Zr4C (Pm-3m)

Zr4C was modelled from Zr4N (Pm-3m) by replacing N by C.

The geometry is from r2SCAN (VASP, 520 eV cutoff) under symmetry constraints. Single-point runs followed with RPA@r2SCAN (VASP). Values from PBEsol (VASP) and the machine-learned potential PET-OMat-S follow a separate relaxation.

Computing times, on virtual CPUs of a shared Intel Xeon server
Method | k-points | One run
r2SCAN (VASP) | 9×9×9 | not given
r2SCAN (GPAW) | 9×9×9 | 5 min on 4 CPUs
PBEsol (VASP) | 9×9×9 | not given
RPA@r2SCAN (VASP) | n/a | not given
PET-OMat-S | n/a | under 1 s on 1 CPU
One run is the wall time to compute the 5-atom cell from scratch, at fixed geometry with those k-points, plus any analysis of its bands, orbitals and charges, which differs between methods. The RPA's time for a cell covers about twenty starts of its program, on the primitive cell and several k-meshes, which count as one run.

The formation energy's elemental references include diamond-cubic C. The RPA's numerical error is about 5 meV per atom in a crystal with a clear gap and 15 in one without, or at times three times that, so it doesn't resolve smaller differences. The density of states is a broadened average over interpolated bands, and can be 20% or more from the value at the Fermi level itself.

The crystal is cubic (Pm-3m). Its primitive cell in JSON:
{"lattice_angstrom": [[4.6281, 0.0, 0.0], [0.0, 4.6281, 0.0], [0.0, 0.0, 4.6281]], "species": ["C", "Zr", "Zr", "Zr", "Zr"], "fractional": [[0.5, 0.5, 0.5], [0.0, 0.0, 0.0], [0.0, 0.5, 0.5], [0.5, 0.0, 0.5], [0.5, 0.5, 0.0]]}

At 0 K, PBEsol finds no imaginary vibration at the zone centre, though PET-OMat-S finds a vibration that is very soft or unstable.

Property | r2SCAN | PBEsol | RPA@r2SCAN | PET-OMat-S
Formation energy (eV/atom) | −0.324 | −0.282 | −0.292 | −0.280
Volume per atom (Å³) | 19.83 | 19.16 | n/a | 19.68
Bulk modulus (GPa) | 129 | 135 | n/a | 118
Density of states at E_F (states/eV per atom) | 1.17 | 1.15 | n/a | n/a
Shear modulus (GPa) | 58 | 60 | n/a | 49
Debye temperature from elasticity (K) | 373 | 378 | n/a | 343

It has no band gap in r2SCAN, and the states at the Fermi level are mainly Zr d.